Trigonal Ga3SbSTe5 from first principles

This crystal was built from Bi3SbSTe5 (R3m; itself made from Bi2Te3 by substitution) by replacing Bi by Ga.

How was it computed?
r2SCAN+D3(BJ): meta-GGA DFT (VASP), gave the structure
rev-vdW-DF2: plane-wave DFT (VASP), relaxed for itself
MGGAC: meta-GGA DFT (VASP), at the r2SCAN+D3(BJ) geometry

Computing times, on virtual CPUs of a shared Intel Xeon server
Method | k-points | One run
r2SCAN+D3(BJ) (VASP) | 8×8×8 | 2.8 min on 12 CPUs
rev-vdW-DF2 (VASP) | 8×8×8 | 4.2 min on 12 CPUs
MGGAC (VASP) | 8×8×8 | 11 min on 6 CPUs
HSE06+D3(BJ) (VASP) | 5×5×5 | 84 min on 16 CPUs
One run is the wall time to compute the 10-atom cell from scratch, at fixed geometry with those k-points, plus any analysis of its bands, orbitals and charges, which differs between methods.

A machine-learned potential finds that this structure, once disturbed, distorts and gains at least 39 meV per atom. The formation energy's elemental references include the S8 molecule. MGGAC is a meta-GGA whose exchange comes from a model hole and depends on the kinetic energy density alone. The density of states is a broadened average over interpolated bands, and can be 20% or more from the value at the Fermi level itself.

Where are the atoms?
The crystal is trigonal (R3m). Its primitive cell in extended XYZ format, in Å:
10
Lattice="1.9885 3.4441 0 -1.9885 3.4441 0 0 -2.2961 19.4417" pbc="T T T"
S 0 2.296 3.127
Sb 0 0 11.486
Te 0 2.296 16.389
Te 0 0 0.217
Te 0 4.592 13.324
Te 0 0 6.106
Te 0 2.296 9.418
Ga 0 4.592 2.11
Ga 0 4.592 7.482
Ga 0 0 17.828

What does the calculation predict?
Formation energy (eV/atom): r2SCAN+D3(BJ) gives −0.221, rev-vdW-DF2 gives −0.186
Volume per atom (Å³): r2SCAN+D3(BJ) gives 26.63, rev-vdW-DF2 gives 26.81
Density of states at E_F (states/eV per atom): r2SCAN+D3(BJ) gives 0.29, rev-vdW-DF2 gives 0.39, MGGAC gives 0.20

It has no band gap in r2SCAN+D3(BJ), and the states at the Fermi level are mainly Te p.